Relaxed structures: ZrTiO4

Hydrostatic pressure was applied to ZrTiO4. The atoms and the lattice relaxed at each pressure.

ZrTiO4 (P-4m2), at 2 GPa, relaxed in PBEsol (Quantum ESPRESSO):
{"group": "P-4m2", "cell": {"a": 3.471, "c": 5.121}, "sites": [["O", "2g", 0, 0.5, 0.3017], ["O", "2g", 0, 0.5, 0.8255], ["Ti", "1a", 0, 0, 0], ["Zr", "1c", 0.5, 0.5, 0.5]]}

ZrTiO4 (P-4m2), at 6 GPa, relaxed in PBEsol (Quantum ESPRESSO):
{"group": "P-4m2", "cell": {"a": 3.455, "c": 5.068}, "sites": [["O", "2g", 0, 0.5, 0.2978], ["O", "2g", 0, 0.5, 0.8217], ["Ti", "1a", 0, 0, 0], ["Zr", "1c", 0.5, 0.5, 0.5]]}

ZrTiO4 (P-4m2), at 8 GPa, relaxed in PBEsol (Quantum ESPRESSO):
{"group": "P-4m2", "cell": {"a": 3.447, "c": 5.044}, "sites": [["O", "2g", 0, 0.5, 0.2961], ["O", "2g", 0, 0.5, 0.8201], ["Ti", "1a", 0, 0, 0], ["Zr", "1c", 0.5, 0.5, 0.5]]}
